Crystal record: Ca2BiSbO6 (C2/m)

Ca2BiSbO6 was derived from BaBiO3 (C2/m) by replacing 50% of the Bi by Sb in an ordered pattern, then replacing Ba by Ca.

The geometry is from PBEsol (VASP, 520 eV cutoff) under symmetry constraints. Single-point runs followed with the hybrid HSE06@PBE (GPAW). Values from the machine-learned potential SevenNet-l3i5 follow a separate relaxation.

Computing times, on virtual CPUs of a shared Intel Xeon server
Method | k-points | One run
PBEsol (VASP) | 5×5×5 | not given
LAK (VASP) | 5×5×5 | not given
HSE06@PBE (GPAW) | 3×3×3 | 4 min on 4 CPUs
SevenNet-l3i5 | n/a | under 1 s on 1 CPU
One run is the wall time to compute the 10-atom cell from scratch, at fixed geometry with those k-points, plus any analysis of its bands, orbitals and charges, which differs between methods.

A machine-learned potential finds that this structure, once disturbed, distorts and gains at least 18 meV per atom. Spin-orbit coupling is left out of the properties listed below, though the crystal holds Bi and Sb.

Band gap (eV): PBEsol gives 2.18, HSE06@PBE gives 3.29
Formation energy (eV/atom): PBEsol gives −2.145, SevenNet-l3i5 gives −2.041
Volume per atom (Å³): PBEsol gives 13.92, SevenNet-l3i5 gives 14.39
Bulk modulus (GPa): PBEsol gives 136, SevenNet-l3i5 gives 128
Harmonic-mean electron mass (m_e): PBEsol gives 0.567
Mean electronic permittivity: PBEsol gives 5.04

In PBEsol the gap is indirect; the valence edge is mainly O p; the conduction edge is mainly O p, Sb s and Bi p.

At 0 K, PBEsol finds no imaginary vibration at the zone centre, though SevenNet-l3i5 finds it unstable, with imaginary vibration in a supercell of 80 atoms (down to 111i cm⁻¹).

data_Ca2BiSbO6
_symmetry_space_group_name_H-M 'C2/m'
_symmetry_Int_Tables_number 12
_cell_length_a 9.906
_cell_length_b 5.85
_cell_length_c 5.77
_cell_angle_alpha 90
_cell_angle_beta 123.64
_cell_angle_gamma 90
loop_
_atom_site_label
_atom_site_fract_x
_atom_site_fract_y
_atom_site_fract_z
O1 0.4225 0.2626 0.1492
O2 0.2231 0 0.3589
Ca1 0.7469 0 0.2139
Sb1 0 0 0
Bi1 0 0.5 0.5